NpS (Pm-3m)

This crystal was built from NpTe (Pm-3m) by replacing Te by S.

The geometry is from PBEsol (VASP, 450 eV cutoff) under symmetry constraints. Single-point runs followed with PBEsol+SOC (VASP). Values from the hybrid HSE06 (our DFT code) follow a separate relaxation.

Computing times, on virtual CPUs of a shared AMD EPYC server
Method | k-points | One run
PBEsol (VASP) | 10×10×10 | not given
PBEsol+SOC (VASP) | 10×10×10 | not given
r2SCAN (VASP) | 10×10×10 | not given
HSE06 (our DFT code) | 8×8×8 | 2 min on 2 CPUs
One run is the wall time to compute the 2-atom cell from scratch, at fixed geometry with those k-points, plus any analysis of its bands, orbitals and charges, which differs between methods.

The formation energy's elemental references include the S8 molecule. In compounds of U, Np and Pu the orbital moment opposes the spin and is usually the larger, so a spin moment doesn't compare with a measured moment. Several 5f metals to which DFT gives moments, such as δ-Pu and UAl2, really have no magnetic order. Spin-orbit coupling is strong in a 5f shell, and a method leaves it out unless its name or settings say otherwise. PBEsol: Without a Hubbard U, the 5f levels lie too near the Fermi level, and PBEsol's volumes for magnetic 5f compounds are typically 4 to 5% below the measured ones. HSE06: A partly filled 5f shell can settle in one of several states, which need not be the lowest, nor the same in every cell. PBEsol+SOC: Without a Hubbard U, the 5f levels lie too near the Fermi level. HSE06 tends to make a metal's bands too wide and its moments too large, so a GGA is often nearer to measurement. Bulk NpS was computed with parallel spins. At its relaxed geometry under PBEsol, the lower of two antiparallel starts ends about 175 meV per magnetic atom higher, and no other order was tried.

Cubic, Pm-3m (No. 221), with a = 3.328 Å
S 1b (1/2, 1/2, 1/2)
Np 1a (0, 0, 0)

Formation energy (eV/atom): PBEsol gives −0.944
Spin moment per atom (μB): PBEsol gives 2.25, HSE06 gives 2.48, PBEsol+SOC gives 2.05
Volume per atom (Å³): PBEsol gives 18.43, HSE06 gives 20.51
Bulk modulus (GPa): PBEsol gives 109

It has no band gap in PBEsol, and the states at the Fermi level are mainly Np f. It has none in HSE06 either. r2SCAN in the program VASP disagrees on the formation energy, giving −1.664 eV/atom.

At 0 K, PBEsol finds no imaginary vibration at the zone centre.